Relaxed structures: Au2AgSn

A uniaxial stress strained Au2AgSn along [001]. Positive strain is tensile. Indices refer to the conventional cell of the ordered crystal (Amm2). On the hexagonal axes of the simpler crystal in which Ag and Au aren't told apart, [001] is of the type <10-10>. The atoms and the rest of the lattice relaxed, so that the only stress is the imposed one.

Au2AgSn (Amm2), relaxed in r2SCAN+D3(BJ) (VASP):
{"group": "Amm2", "cell": {"a": 4.714, "b": 5.993, "c": 10.508}, "sites": [["Ag", "4e", 0.5, 0.2434, 0.9206], ["Au", "2a", 0, 0, 0.8343], ["Au", "2b", 0.5, 0, 0.173], ["Au", "4d", 0, 0.2472, 0.0773], ["Sn", "2a", 0, 0, 0.3288], ["Sn", "2b", 0.5, 0, 0.668]]}

Au2AgSn (Amm2), +1.5% uniaxial strain along [001], relaxed in PBEsol (VASP):
{"group": "Amm2", "cell": {"a": 4.73, "b": 5.891, "c": 10.579}, "sites": [["Ag", "4e", 0.5, 0.246, 0.9209], ["Au", "2a", 0, 0, 0.8374], ["Au", "2b", 0.5, 0, 0.1689], ["Au", "4d", 0, 0.2488, 0.0771], ["Sn", "2a", 0, 0, 0.3272], ["Sn", "2b", 0.5, 0, 0.6704]]}

Au2AgSn (Amm2), +3% uniaxial strain along [001], relaxed in PBEsol (VASP):
{"group": "Amm2", "cell": {"a": 4.717, "b": 5.839, "c": 10.735}, "sites": [["Ag", "4e", 0.5, 0.2476, 0.9214], ["Au", "2a", 0, 0, 0.8394], ["Au", "2b", 0.5, 0, 0.1672], ["Au", "4d", 0, 0.2498, 0.5766], ["Sn", "2a", 0, 0, 0.3254], ["Sn", "2b", 0.5, 0, 0.672]]}

Au2AgSn (Amm2), +4.5% uniaxial strain along [001], relaxed in PBEsol (VASP):
{"group": "Amm2", "cell": {"a": 4.69, "b": 5.807, "c": 10.891}, "sites": [["Ag", "4e", 0.5, 0.2489, 0.9219], ["Au", "2a", 0, 0, 0.8413], ["Au", "2b", 0.5, 0, 0.1657], ["Au", "4d", 0, 0.2487, 0.576], ["Sn", "2a", 0, 0, 0.3237], ["Sn", "2b", 0.5, 0, 0.6735]]}

Au2AgSn (Amm2), +4.5% uniaxial strain along [001], relaxed in r2SCAN+D3(BJ) (VASP):
{"group": "Amm2", "cell": {"a": 4.682, "b": 5.822, "c": 10.976}, "sites": [["Ag", "4e", 0.5, 0.2492, 0.9219], ["Au", "2a", 0, 0, 0.8405], ["Au", "2b", 0.5, 0, 0.1683], ["Au", "4d", 0, 0.2482, 0.5759], ["Sn", "2a", 0, 0, 0.3229], ["Sn", "2b", 0.5, 0, 0.6727]]}

Au2AgSn (Amm2), +4.5% uniaxial strain along [001], other dimensions held, relaxed in PBEsol (VASP):
{"group": "Amm2", "cell": {"a": 4.732, "b": 5.967, "c": 10.891}, "sites": [["Ag", "4e", 0.5, 0.2466, 0.9218], ["Au", "2a", 0, 0, 0.8419], ["Au", "2b", 0.5, 0, 0.1663], ["Au", "4d", 0, 0.2496, 0.5761], ["Sn", "2a", 0, 0, 0.3236], ["Sn", "2b", 0.5, 0, 0.6723]]}
